Relaxed structures: Pd2InGa

Films of Pd2InGa were cut with (10-10) or (11-20) faces. Each has the bulk's composition, and bare surfaces. Indices refer to the conventional cell of the ordered crystal (P63/mmc). The in-plane lattice was held at the bulk's, and all atoms relaxed.

Pd2InGa (P63/mmc), relaxed in PBEsol:
{"group": "P6_3/mmc", "cell": {"a": 4.175, "c": 8.918}, "sites": [["Ga", "2a", 0, 0, 0], ["In", "2c", "1/3", "2/3", 0.25], ["Pd", "4f", "1/3", "2/3", 0.5903]]}

The (10-10) surface of Pd2InGa (P63/mmc), 10.8 Å film, relaxed in r2SCAN:
24
Lattice="4.1806 0 0 0 9.0607 0 0 0 22.6223" pbc="T T F"
Pd 0 5.375 6.547
Pd 0 8.216 6.547
In 0 2.265 6.564
Ga 2.09 4.719 7.635
Ga 2.09 8.872 7.635
Pd 0 0.8 8.897
Pd 0 3.73 8.897
In 0 6.796 8.914
In 2.09 2.265 10.039
Pd 2.09 5.367 10.13
Pd 2.09 8.224 10.13
Ga 0 0 11.311
Ga 0 4.53 11.311
Pd 2.09 0.837 12.492
Pd 2.09 3.694 12.492
In 2.09 6.796 12.584
In 0 2.265 13.708
Pd 0 5.331 13.726
Pd 0 8.26 13.726
Ga 2.09 0.189 14.988
Ga 2.09 4.342 14.988
Pd 0 0.845 16.076
Pd 0 3.686 16.076
In 0 6.796 16.059

The (10-10) surface of Pd2InGa (P63/mmc), 10.8 Å film, relaxed in PBEsol:
24
Lattice="4.1751 0 0 0 8.9169 0 0 0 22.6223" pbc="T T F"
In 0 2.229 6.58
Pd 0 5.282 6.551
Pd 0 8.094 6.551
Ga 2.088 4.627 7.63
Ga 2.088 8.748 7.63
Pd 0 0.78 8.906
Pd 0 3.679 8.906
In 0 6.688 8.922
In 2.088 2.229 10.057
Pd 2.088 5.27 10.123
Pd 2.088 8.105 10.123
Ga 0 0 11.311
Ga 0 4.458 11.311
Pd 2.088 0.812 12.499
Pd 2.088 3.647 12.499
In 2.088 6.688 12.565
In 0 2.229 13.7
Pd 0 5.238 13.716
Pd 0 8.137 13.716
Ga 2.088 0.169 14.993
Ga 2.088 4.29 14.993
In 0 6.688 16.043
Pd 0 0.823 16.071
Pd 0 3.635 16.071

The (11-20) surface of Pd2InGa (P63/mmc), 8.3 Å film, relaxed in r2SCAN:
32
Lattice="9.0607 0 0 0 7.2409 0 0 0 19.2499" pbc="T T F"
Pd 0.745 1.251 6.546
Pd 3.785 1.251 6.546
Ga 0 3.62 6.453
Ga 4.53 3.62 6.453
Pd 5.276 5.99 6.546
Pd 8.315 5.99 6.546
In 6.796 1.034 6.617
In 2.265 6.207 6.617
In 2.265 2.423 8.511
In 6.796 4.818 8.511
Ga 0 0 8.586
Ga 4.53 0 8.586
Pd 5.383 2.419 8.614
Pd 8.209 2.419 8.614
Pd 0.852 4.822 8.614
Pd 3.678 4.822 8.614
Pd 0.852 1.201 10.636
Pd 3.678 1.201 10.636
Pd 5.383 6.04 10.636
Pd 8.209 6.04 10.636
In 6.796 1.197 10.739
Ga 0 3.62 10.664
Ga 4.53 3.62 10.664
In 2.265 6.044 10.739
In 2.265 2.586 12.633
In 6.796 4.655 12.633
Pd 5.276 2.37 12.703
Pd 8.315 2.37 12.703
Pd 0.745 4.871 12.703
Pd 3.785 4.871 12.703
Ga 0 0 12.797
Ga 4.53 0 12.797

The (11-20) surface of Pd2InGa (P63/mmc), 8.3 Å film, relaxed in PBEsol:
32
Lattice="8.9169 0 0 0 7.2315 0 0 0 19.2499" pbc="T T F"
Ga 0 3.616 6.445
Ga 4.458 3.616 6.445
Pd 0.735 1.245 6.545
Pd 3.723 1.245 6.545
Pd 5.194 5.987 6.545
Pd 8.182 5.987 6.545
In 6.688 1.046 6.603
In 2.229 6.185 6.603
In 2.229 2.419 8.523
In 6.688 4.813 8.523
Ga 0 0 8.588
Ga 4.458 0 8.588
Pd 5.286 2.416 8.611
Pd 8.089 2.416 8.611
Pd 0.828 4.816 8.611
Pd 3.631 4.816 8.611
Pd 0.828 1.2 10.639
Pd 3.631 1.2 10.639
Pd 5.286 6.032 10.639
Pd 8.089 6.032 10.639
In 6.688 1.197 10.726
Ga 0 3.616 10.662
Ga 4.458 3.616 10.662
In 2.229 6.035 10.726
In 2.229 2.57 12.646
In 6.688 4.662 12.646
Pd 5.194 2.371 12.705
Pd 8.182 2.371 12.705
Pd 0.735 4.86 12.705
Pd 3.723 4.86 12.705
Ga 0 0 12.805
Ga 4.458 0 12.805
